Relaxed structures: H2PbFe2As2O10

The amount of Pt in H2PbFe2As2O10 was varied, by putting it in place of one Fe atom in cells of 51 and 34 atoms. In each cell the atoms and the lattice relaxed.

H2PbFe2As2O10 (C2/m), spin-polarized, not the ground state, relaxed in PBE:
{"group": "C2/m", "cell": {"a": 9.278, "b": 6.287, "c": 7.728, "beta": 114.35}, "sites": [["As", "4i", 0.081, 0.5, 0.7839], ["Fe", "4f", 0.25, 0.25, 0.5], ["H", "4i", 0.2201, 0, 0.7411], ["O", "4i", 0.1791, 0, 0.6007], ["O", "4i", 0.1867, 0.5, 0.6387], ["O", "4i", 0.2204, 0.5, 0.0074], ["O", "8j", 0.036, 0.2757, 0.2679], ["Pb", "2a", 0, 0, 0]]}

Pt substituting for Fe in H2PbFe2As2O10 (C2/m), 16.7% Pt, spin-polarized, not the ground state, relaxed in PBE:
{"group": "P-1", "cell": {"a": 7.746, "b": 9.284, "c": 10.49, "alpha": 64.48, "beta": 79.81, "gamma": 65.79}, "sites": [["As", "2i", 0.215, 0.58, 0.0013], ["As", "2i", 0.219, 0.9141, 0.3386], ["As", "2i", 0.2193, 0.241, 0.67], ["Fe", "1h", 0.5, 0.5, 0.5], ["Fe", "2i", 0.4964, 0.825, 0.8454], ["Fe", "2i", 0.4997, 0.6675, 0.1698], ["H", "2i", 0.2551, 0.5583, 0.3334], ["H", "2i", 0.2569, 0.2193, 0.9977], ["H", "2i", 0.2629, 0.8858, 0.663], ["O", "2i", 0.0005, 0.9397, 0.6645], ["O", "2i", 0.0048, 0.6211, 0.3395], ["O", "2i", 0.0073, 0.2812, 0.9964], ["O", "2i", 0.266, 0.0522, 0.8179], ["O", "2i", 0.267, 0.5405, 0.85], ["O", "2i", 0.2671, 0.1984, 0.5169], ["O", "2i", 0.2676, 0.3897, 0.1487], ["O", "2i", 0.2691, 0.726, 0.4869], ["O", "2i", 0.2693, 0.8769, 0.1871], ["O", "2i", 0.3593, 0.6856, 0.0023], ["O", "2i", 0.3595, 0.3507, 0.6666], ["O", "2i", 0.3734, 0.0184, 0.3347], ["O", "2i", 0.3946, 0.5174, 0.3333], ["O", "2i", 0.3963, 0.1809, 0.9968], ["O", "2i", 0.4026, 0.8397, 0.6683], ["Pb", "1a", 0, 0, 0], ["Pb", "2i", 0.0088, 0.6589, 0.6713], ["Pt", "1f", 0.5, 0, 0.5]]}

Pt substituting for Fe in H2PbFe2As2O10 (C2/m), 25% Pt, spin-polarized, not the ground state, relaxed in PBE:
34
Lattice="-0.0714 -6.3587 -0.0067 1.4973 3.2032 7.0534 -9.2766 -0.1053 -0.016" pbc="T T T"
O -7.336 -3.171 0.028
Pb -4.674 -3.232 -0.011
O -2.57 -0.121 0.018
Pb 0 0 0
As -1.469 -3.159 1.53
As -6.074 -0.001 1.519
H -7.56 -3.31 1.803
H -2.847 -0.054 1.815
O -5.24 -4.953 1.871
O -0.524 -4.608 1.881
O -0.534 -1.762 1.868
O -5.232 -1.449 1.875
O -2.903 -3.198 2.525
O -7.55 -0.046 2.581
O -7.566 -3.275 2.795
O -2.959 -0.046 2.794
Fe -3.925 -1.63 3.515
Fe 0.713 -1.578 3.523
Fe -3.89 1.549 3.519
Pt 0.749 1.602 3.527
O -4.891 -3.214 4.237
O -0.284 0.014 4.236
O -0.301 -3.215 4.45
O -4.947 -0.063 4.506
O -7.327 1.347 5.15
H -5.004 -3.207 5.215
O -2.619 -1.812 5.155
O -7.317 -1.499 5.162
H -0.291 0.049 5.228
O -2.611 1.692 5.16
As -1.776 -3.26 5.512
As -6.382 -0.101 5.5
O -5.281 -3.14 7.013
O -0.515 -0.09 7.003
